Crystal record: Ga5Al2N2As5 (R3m)

Ga5Al2N2As5 was derived from Ga5Al2N2P5 (R3m; itself made from GaP by substitution) by replacing P by As.

Method
Our DFT code relaxed the cell in r2SCAN, with our DFT code's soft PAW datasets, plane waves to 500 eV, Gaussian smearing of 0.1 eV. A copy was also relaxed with PBEsol (our DFT code) and the machine-learned potential PET-MAD-S 1.6.

Computing times, on virtual CPUs of a shared AMD EPYC server
Method | k-points | One run
r2SCAN (our DFT code) | 10×10×10 | 7.2 min on 8 CPUs
r2SCAN (VASP) | 10×10×10 | not given
PBEsol (our DFT code) | 10×10×10 | 6.4 min on 6 CPUs
HISS+SOC (our DFT code) | 6×6×6 | 19 min on 16 CPUs
HSE06 (our DFT code) | 6×6×6 | 2.5 min on 12 CPUs
PET-MAD-S 1.6 | n/a | 1 s on 1 CPU
One run is the wall time to compute the 14-atom cell from scratch, at fixed geometry with those k-points, plus any analysis of its bands, orbitals and charges, which differs between methods.

A machine-learned potential finds that this structure, once disturbed, distorts and gains at least 84 meV per atom.

Properties
Property | r2SCAN | PBEsol | PET-MAD-S 1.6
Formation energy (eV/atom) | −0.325 | −0.211 | −0.328
Volume per atom (Å³) | 19.20 | 19.13 | 19.14
Bulk modulus (GPa) | n/a | n/a | 84

It has no band gap in r2SCAN.

Stability
At 0 K, PET-MAD-S 1.6 finds it unstable, with imaginary vibration in a supercell of 56 atoms (down to 59i cm⁻¹).

Structure
data_Ga5Al2N2As5
_symmetry_space_group_name_H-M 'R3m'
_symmetry_Int_Tables_number 160
_cell_length_a 3.783
_cell_length_b 3.783
_cell_length_c 65.058
_cell_angle_alpha 90
_cell_angle_beta 90
_cell_angle_gamma 120
loop_
_atom_site_label
_atom_site_fract_x
_atom_site_fract_y
_atom_site_fract_z
N1 0 0 0.8266
N2 0 0 0.5309
Al1 0 0 0.7164
Al2 0 0 0.153
As1 0 0 0.1155
As2 0 0 0.2422
As3 0 0 0.9604
As4 0 0 0.6788
As5 0 0 0.3973
Ga1 0 0 0.9977
Ga2 0 0 0.4347
Ga3 0 0 0.8564
Ga4 0 0 0.5607
Ga5 0 0 0.2794